Crystal record: ZrRu3B2 (P6/mmm)

This crystal was modelled from YCo3B2 (P6/mmm) by replacing Y by Zr, then replacing Co by Ru.

How was it computed?
PBE: plane-wave DFT (Quantum ESPRESSO), gave the structure
SevenNet-l3i5: machine-learned potential, relaxed for itself

Computing times, on virtual CPUs of a shared server
Method | k-points | One run
PBE (Quantum ESPRESSO) | 9×9×12 | 1.9 min on 2 CPUs
SevenNet-l3i5 | n/a | under 1 s on 1 CPU
One run is the wall time to compute the 6-atom cell from scratch, at fixed geometry with those k-points, plus any analysis of its bands, orbitals and charges, which differs between methods.

The density of states is a broadened average over interpolated bands, and can be 20% or more from the value at the Fermi level itself.

Where are the atoms?
The crystal is hexagonal (P6/mmm). Its primitive cell in extended XYZ format, in Å:
6
Lattice="5.453 0 0 -2.7265 4.7225 0 0 0 2.9609" pbc="T T T"
B 0 3.148 0
B 2.727 1.574 0
Ru 2.727 0 1.48
Ru 1.363 2.361 1.48
Ru -1.363 2.361 1.48
Zr 0 0 0

What does the calculation predict?
Method | Formation energy (eV/atom) | Volume per atom (Å³) | Bulk modulus (GPa) | Density of states at E_F (states/eV per atom)
PBE | −0.461 | 12.71 | n/a | 0.83
SevenNet-l3i5 | −0.490 | 12.81 | 255 | n/a

It has no band gap in PBE, and the states at the Fermi level are mainly Ru d.

What is known of its stability?
At 0 K, SevenNet-l3i5 finds it unstable, with imaginary vibration in a supercell of 48 atoms (down to 56i cm⁻¹).